Relaxed structures: PbSi2

Films of PbSi2 with (11-20) faces were cut to different thicknesses. Each has the bulk's composition, and bare surfaces. The in-plane lattice was held at the bulk's, and all atoms relaxed.

The (11-20) surface of PbSi2 (P3m1), 4.2 Å film, relaxed in PBE (GPAW):
12
Lattice="10.4443 0 0 0 7.3228 0 0 0 15.1139" pbc="T T F"
Si 2.799 3.407 6.066
Si 6.453 6.032 6.085
Si 9.46 0.948 6.584
Pb 5.24 3.868 7.174
Si 8.454 6.259 7.28
Pb 1.538 1.454 7.423
Pb 1.538 5.115 7.691
Si 8.454 2.598 7.834
Pb 5.24 0.207 7.94
Si 9.46 4.609 8.529
Si 6.453 2.37 9.029
Si 2.799 7.069 9.048

The (11-20) surface of PbSi2 (P3m1), 6.3 Å film, relaxed in PBE (GPAW):
18
Lattice="10.4443 0 0 0 7.3228 0 0 0 17.2278" pbc="T T F"
Si 2.464 3.929 5.97
Si 6.403 6.293 6.045
Pb 5.114 3.94 6.64
Pb 1.773 1.375 6.703
Si 8.416 6.158 7.23
Si 9.607 0.861 7.393
Si 6.105 2.402 8.614
Si 8.434 2.497 8.614
Pb 1.866 4.471 8.614
Si 9.485 4.601 8.614
Pb 5.576 7.025 8.614
Si 2.812 7.118 8.614
Si 9.607 0.861 9.835
Si 8.416 6.158 9.998
Pb 1.773 1.375 10.524
Pb 5.114 3.94 10.588
Si 6.403 6.293 11.183
Si 2.464 3.929 11.258
